Relaxed structures: AgCNS

In AgCNS, a fraction x of the S atoms was replaced by Te. Every composition used one cell of 12 atoms with 3 of these sites, and the atoms and the lattice relaxed.

AgCNS (Cm), relaxed in HSE06 (our DFT code):
{"group": "Cm", "cell": {"a": 7.519, "b": 4.341, "c": 6.313, "beta": 113.36}, "sites": [["Ag", "2a", 0.4948, 0.5, 0.9846], ["C", "2a", 0.1896, 0, 0.5684], ["N", "2a", 0.1229, 0, 0.3689], ["S", "2a", 0.2851, 0, 0.855]]}

AgCNS (Cm), relaxed in r2SCAN (our DFT code):
{"group": "Cm", "cell": {"a": 7.36, "b": 4.25, "c": 6.305, "beta": 112.89}, "sites": [["Ag", "2a", 0.0036, 0, 0.0107], ["C", "2a", 0.3108, 0.5, 0.4324], ["N", "2a", 0.3776, 0.5, 0.6327], ["S", "2a", 0.2158, 0.5, 0.1474]]}

AgCNS (Cm), relaxed in LDA (CP2K):
{"group": "Cm", "cell": {"a": 7.074, "b": 4.086, "c": 6.189, "beta": 112.38}, "sites": [["Ag", "2a", 0.0019, 0, 0.0058], ["C", "2a", 0.3113, 0.5, 0.4336], ["N", "2a", 0.3794, 0.5, 0.6378], ["S", "2a", 0.2151, 0.5, 0.1459]]}

Ag3C3N3TeS2 (Cm), relaxed in PBEsol (our DFT code) (doubtful: it relaxed to a cell whose proportions differ from the given one's by over 8%):
{"group": "Cm", "cell": {"a": 7.469, "b": 13.043, "c": 6.325, "beta": 112.98}, "sites": [["Ag", "2a", 0.1985, 0.5, 0.0254], ["Ag", "4b", 0.1552, 0.1788, 0.0023], ["C", "2a", 0.0055, 0.5, 0.4561], ["C", "4b", 0.4676, 0.323, 0.4313], ["N", "2a", 0.0921, 0.5, 0.6545], ["N", "4b", 0.0273, 0.1836, 0.6317], ["S", "4b", 0.3805, 0.3318, 0.147], ["Te", "2a", 0.3657, 0, 0.1088]]}

Ag3C3N3TeS2 (Cm), relaxed in r2SCAN (our DFT code):
{"group": "Cm", "cell": {"a": 7.604, "b": 13.323, "c": 6.384, "beta": 113.38}, "sites": [["Ag", "2a", 0.1359, 0.5, 0.973], ["Ag", "4b", 0.1767, 0.1779, 0.993], ["C", "2a", 0.3228, 0.5, 0.5469], ["C", "4b", 0.368, 0.1775, 0.5689], ["N", "2a", 0.2344, 0.5, 0.3514], ["N", "4b", 0.3099, 0.1847, 0.3711], ["S", "4b", 0.4533, 0.1682, 0.8505], ["Te", "2a", 0.468, 0.5, 0.8922]]}

Ag3C3N3TeS2 (Cm), relaxed in LDA (CP2K):
{"group": "Cm", "cell": {"a": 7.324, "b": 12.837, "c": 6.26, "beta": 112.59}, "sites": [["Ag", "2a", 0.2023, 0.5, 0.0179], ["Ag", "4b", 0.1517, 0.1813, 0.0021], ["C", "2a", 0.015, 0.5, 0.4527], ["C", "4b", 0.4639, 0.3223, 0.4339], ["N", "2a", 0.1069, 0.5, 0.6514], ["N", "4b", 0.022, 0.1852, 0.6354], ["S", "4b", 0.3795, 0.3319, 0.1499], ["Te", "2a", 0.3647, 0, 0.105]]}

Ag3C3N3Te2S (Cm), relaxed in PBEsol (our DFT code) (doubtful: it relaxed to a cell whose proportions differ from the given one's by over 8%):
{"group": "Cm", "cell": {"a": 7.751, "b": 13.51, "c": 6.449, "beta": 113.43}, "sites": [["Ag", "2a", 0.4764, 0.5, 0.9946], ["Ag", "4b", 0.0163, 0.3453, 0.0184], ["C", "2a", 0.2963, 0.5, 0.429], ["C", "4b", 0.3253, 0.1563, 0.4544], ["N", "2a", 0.3494, 0.5, 0.6263], ["N", "4b", 0.4001, 0.1501, 0.6505], ["S", "2a", 0.2162, 0.5, 0.1487], ["Te", "4b", 0.2007, 0.1661, 0.1121]]}

Ag3C3N3Te2S (Cm), relaxed in r2SCAN (our DFT code):
{"group": "Cm", "cell": {"a": 7.904, "b": 13.79, "c": 6.505, "beta": 113.85}, "sites": [["Ag", "2a", 0.0215, 0, 0.9996], ["Ag", "4b", 0.4835, 0.1556, 0.9765], ["C", "2a", 0.2062, 0, 0.5716], ["C", "4b", 0.1734, 0.3443, 0.5477], ["N", "2a", 0.1544, 0, 0.3766], ["N", "4b", 0.0984, 0.3509, 0.3539], ["S", "2a", 0.2846, 0, 0.8496], ["Te", "4b", 0.2999, 0.334, 0.8885]]}

Ag3C3N3Te2S (Cm), relaxed in LDA (CP2K):
{"group": "Cm", "cell": {"a": 7.636, "b": 13.341, "c": 6.391, "beta": 113.13}, "sites": [["Ag", "2a", 0.4697, 0.5, 0.9954], ["Ag", "4b", 0.0171, 0.3475, 0.0138], ["C", "2a", 0.2916, 0.5, 0.4334], ["C", "4b", 0.329, 0.155, 0.4534], ["N", "2a", 0.3419, 0.5, 0.6316], ["N", "4b", 0.4066, 0.1479, 0.6503], ["S", "2a", 0.2157, 0.5, 0.1536], ["Te", "4b", 0.1994, 0.166, 0.1101]]}

AgCNTe (Cm), relaxed in HSE06 (our DFT code):
{"group": "Cm", "cell": {"a": 8.292, "b": 4.787, "c": 6.676, "beta": 114.44}, "sites": [["Ag", "2a", 0.0061, 0, 0.0184], ["C", "2a", 0.3167, 0.5, 0.45], ["N", "2a", 0.38, 0.5, 0.6398], ["Te", "2a", 0.2049, 0.5, 0.1148]]}

AgCNTe (started in Cm), relaxed in PBEsol (our DFT code) (doubtful: it relaxed to a cell whose proportions differ from the given one's by over 8%):
{"group": "R3m", "cell": {"a": 4.649, "c": 18.078}, "sites": [["Ag", "3a", 0, 0, 0.9967], ["C", "3a", 0, 0, 0.1826], ["N", "3a", 0, 0, 0.118], ["Te", "3a", 0, 0, 0.295]]}

AgCNTe (started in Cm), relaxed in r2SCAN (our DFT code):
{"group": "R3m", "cell": {"a": 4.742, "c": 18.171}, "sites": [["Ag", "3a", 0, 0, 0.9944], ["C", "3a", 0, 0, 0.1832], ["N", "3a", 0, 0, 0.1194], ["Te", "3a", 0, 0, 0.2953]]}

AgCNTe (Cm), relaxed in LDA (CP2K):
{"group": "Cm", "cell": {"a": 7.975, "b": 4.605, "c": 6.559, "beta": 113.92}, "sites": [["Ag", "2a", 0.0022, 0, 0.0065], ["C", "2a", 0.3178, 0.5, 0.4535], ["N", "2a", 0.3826, 0.5, 0.6479], ["Te", "2a", 0.205, 0.5, 0.1151]]}
